Relaxed structures: Al2Cu

One point defect at a time was put into Al2Cu: Al vacancy (next to 8 Al and 4 Cu); Cu-on-Al antisite (next to 8 Al and 4 Cu); Al vacancy (next to 10 Al and 2 Cu). The perfect cell has 36 atoms. Its lattice was held, and the atoms relaxed.

Al2Cu (Pmmm), relaxed in PBEsol (VASP):
{"group": "Pmmm", "cell": {"a": 2.686, "b": 3.668, "c": 8.691}, "sites": [["Al", "1c", 0, 0, 0.5], ["Al", "1f", 0.5, 0.5, 0], ["Al", "2q", 0, 0, 0.1849], ["Cu", "2t", 0.5, 0.5, 0.3419]]}

A neutral Al vacancy (next to 8 Al and 4 Cu) in Al2Cu (Pmmm), 36-atom cell, relaxed in PBEsol (VASP):
{"group": "Amm2", "cell": {"a": 8.059, "b": 7.337, "c": 17.382}, "sites": [["Al", "2a", 0, 0, 0.0919], ["Al", "2a", 0, 0, 0.2493], ["Al", "2a", 0, 0, 0.4063], ["Al", "2a", 0, 0, 0.7373], ["Al", "2a", 0, 0, 0.905], ["Al", "4c", 0.3269, 0, 0.597], ["Al", "4c", 0.3321, 0, 0.7523], ["Al", "4c", 0.3322, 0, 0.9119], ["Al", "4c", 0.333, 0, 0.405], ["Al", "4c", 0.334, 0, 0.2486], ["Al", "4c", 0.3349, 0, 0.0906], ["Al", "4e", 0.5, 0.2415, 0.5011], ["Al", "8f", 0.1637, 0.237, 0.5043], ["Cu", "4e", 0.5, 0.2494, 0.8284], ["Cu", "4e", 0.5, 0.2499, 0.1714], ["Cu", "8f", 0.1659, 0.248, 0.8282], ["Cu", "8f", 0.1681, 0.2459, 0.1695]]}

A neutral Cu-on-Al antisite (next to 8 Al and 4 Cu) in Al2Cu (Pmmm), 36-atom cell, relaxed in PBEsol (VASP):
{"group": "Amm2", "cell": {"a": 8.059, "b": 7.337, "c": 17.382}, "sites": [["Al", "2a", 0, 0, 0.0908], ["Al", "2a", 0, 0, 0.2479], ["Al", "2a", 0, 0, 0.4049], ["Al", "2a", 0, 0, 0.7432], ["Al", "2a", 0, 0, 0.909], ["Al", "4c", 0.3282, 0, 0.5965], ["Al", "4c", 0.3324, 0, 0.9112], ["Al", "4c", 0.3328, 0, 0.4054], ["Al", "4c", 0.3332, 0, 0.7523], ["Al", "4c", 0.3335, 0, 0.2488], ["Al", "4c", 0.3337, 0, 0.0903], ["Al", "4e", 0.5, 0.2413, 0.5008], ["Al", "8f", 0.1645, 0.2386, 0.5033], ["Cu", "2a", 0, 0, 0.5892], ["Cu", "4e", 0.5, 0.2483, 0.8299], ["Cu", "4e", 0.5, 0.2491, 0.1711], ["Cu", "8f", 0.1655, 0.2487, 0.828], ["Cu", "8f", 0.1673, 0.2486, 0.1693]]}

A neutral Al vacancy (next to 10 Al and 2 Cu) in Al2Cu (Pmmm), 36-atom cell, relaxed in PBEsol (VASP):
{"group": "Cmmm", "cell": {"a": 7.337, "b": 17.382, "c": 8.059}, "sites": [["Al", "2a", 0, 0, 0], ["Al", "4f", 0.25, 0.25, 0.5], ["Al", "4k", 0, 0, 0.3321], ["Al", "4l", 0, 0.5, 0.3342], ["Al", "8m", 0.25, 0.25, 0.1671], ["Al", "8q", 0.2472, 0.0928, 0.5], ["Al", "16r", 0.2385, 0.41, 0.164], ["Cu", "4i", 0, 0.1684, 0], ["Cu", "4i", 0, 0.3264, 0], ["Cu", "8n", 0, 0.1676, 0.3298], ["Cu", "8n", 0, 0.3274, 0.3345]]}
